Relaxed structures: WMoS2Se2

In WMoS2Se2, one S atom in 12 (site 1 of 4) was replaced by N or P. All runs used one cell of 36 atoms, in which the atoms and the lattice relaxed.

WMoS2Se2 (P3m1), relaxed in PBE+D3(BJ) (VASP):
{"group": "P3m1", "cell": {"a": 3.213, "c": 24.883}, "sites": [["Mo", "1a", 0, 0, 0.3826], ["Mo", "1b", "1/3", "2/3", 0.1241], ["S", "1a", 0, 0, 0.561], ["S", "1a", 0, 0, 0.686], ["S", "1b", "1/3", "2/3", 0.444], ["S", "1b", "1/3", "2/3", 0.9367], ["Se", "1a", 0, 0, 0.0558], ["Se", "1a", 0, 0, 0.1924], ["Se", "1b", "1/3", "2/3", 0.3137], ["Se", "1b", "1/3", "2/3", 0.8055], ["W", "1a", 0, 0, 0.8747], ["W", "1b", "1/3", "2/3", 0.6235]]}

N substituting for S (site 1 of 4) in WMoS2Se2 (P3m1), 1 in 12, relaxed in PBE+D3(BJ) (VASP):
{"group": "P31m", "cell": {"a": 5.554, "c": 24.754}, "sites": [["Mo", "1a", 0, 0, 0.8757], ["Mo", "2b", "1/3", "2/3", 0.876], ["Mo", "3c", 0, 0.3157, 0.6139], ["N", "1a", 0, 0, 0.575], ["S", "1a", 0, 0, 0.0628], ["S", "2b", "1/3", "2/3", 0.0628], ["S", "2b", "1/3", "2/3", 0.5532], ["S", "3c", 0, 0.3329, 0.4401], ["S", "3c", 0, 0.3334, 0.3144], ["Se", "1a", 0, 0, 0.1947], ["Se", "1a", 0, 0, 0.6887], ["Se", "2b", "1/3", "2/3", 0.1947], ["Se", "2b", "1/3", "2/3", 0.6817], ["Se", "3c", 0, 0.3329, 0.9445], ["Se", "3c", 0, 0.3343, 0.8071], ["W", "1a", 0, 0, 0.3772], ["W", "2b", "1/3", "2/3", 0.3772], ["W", "3c", 0, 0.3333, 0.125]]}

P substituting for S (site 1 of 4) in WMoS2Se2 (P3m1), 1 in 12, relaxed in PBE+D3(BJ) (VASP):
{"group": "P31m", "cell": {"a": 5.576, "c": 24.668}, "sites": [["Mo", "1a", 0, 0, 0.8756], ["Mo", "2b", "1/3", "2/3", 0.8755], ["Mo", "3c", 0, 0.3346, 0.6151], ["P", "1a", 0, 0, 0.5538], ["S", "1a", 0, 0, 0.0632], ["S", "2b", "1/3", "2/3", 0.0632], ["S", "2b", "1/3", "2/3", 0.5542], ["S", "3c", 0, 0.3314, 0.4415], ["S", "3c", 0, 0.334, 0.3156], ["Se", "1a", 0, 0, 0.1953], ["Se", "1a", 0, 0, 0.6841], ["Se", "2b", "1/3", "2/3", 0.1952], ["Se", "2b", "1/3", "2/3", 0.6852], ["Se", "3c", 0, 0.3332, 0.8067], ["Se", "3c", 0, 0.3334, 0.9442], ["W", "1a", 0, 0, 0.3782], ["W", "2b", "1/3", "2/3", 0.3787], ["W", "3c", 0, 0.3333, 0.1255]]}
